Crystal record: TaTiRuAl (F-43m)

TaTiRuAl was modelled from TaMoRuAl (F-43m; itself made from TaRu2Al by substitution) by replacing Mo by Ti.

Method
Structure relaxed by PBEsol in a DFT program. Relaxed separately: the machine-learned potential SevenNet-0 and r2SCAN.

Computing times, on virtual CPUs of a shared Intel Xeon (Granite Rapids) server
Method | k-points | One run
PBEsol | 10×10×10 | 50 s on 1 CPU
r2SCAN | 10×10×10 | 91 s on 1 CPU
SevenNet-0 | n/a | under 1 s on 1 CPU
One run is the wall time to compute the 4-atom cell from scratch, at fixed geometry with those k-points, plus any analysis of its bands, orbitals and charges, which differs between methods.

The density of states is a broadened average over interpolated bands, and can be 20% or more from the value at the Fermi level itself. The Fermi velocity is from interpolated bands, which at times puts it 10 to 20% too low. Bulk TaTiRuAl was computed with parallel spins. At its relaxed geometry under PBEsol, the lower of two antiparallel starts ends about 45 meV per magnetic atom higher, and no other order was tried.

Properties
Formation energy (eV/atom): PBEsol gives −0.351, SevenNet-0 gives −0.457, r2SCAN gives −0.458
Spin moment per atom (μB): PBEsol gives 0.46, r2SCAN gives 0.50
Volume per atom (Å³): PBEsol gives 15.26, SevenNet-0 gives 15.66, r2SCAN gives 15.57
Bulk modulus (GPa): PBEsol gives 188, SevenNet-0 gives 175
Density of states at E_F (states/eV per atom): PBEsol gives 0.97, r2SCAN gives 0.61
Shear modulus (GPa): PBEsol gives 76, SevenNet-0 gives 24
Debye temperature from elasticity (K): PBEsol gives 375, SevenNet-0 gives 216
Highest phonon at Γ (cm⁻¹): PBEsol gives 324, SevenNet-0 gives 281, r2SCAN gives 326
Mean Fermi velocity (10⁵ m/s): PBEsol gives 2.4, r2SCAN gives 2.5

It has no band gap in PBEsol.

Stability
At 0 K, PBEsol finds no imaginary vibration at the zone centre.

Structure
Cubic, F-43m (No. 216), with a = 6.250 Å
Al 4b (0, 0, 1/2)
Ti 4d (1/4, 1/4, 3/4)
Ru 4c (1/4, 1/4, 1/4)
Ta 4a (0, 0, 0)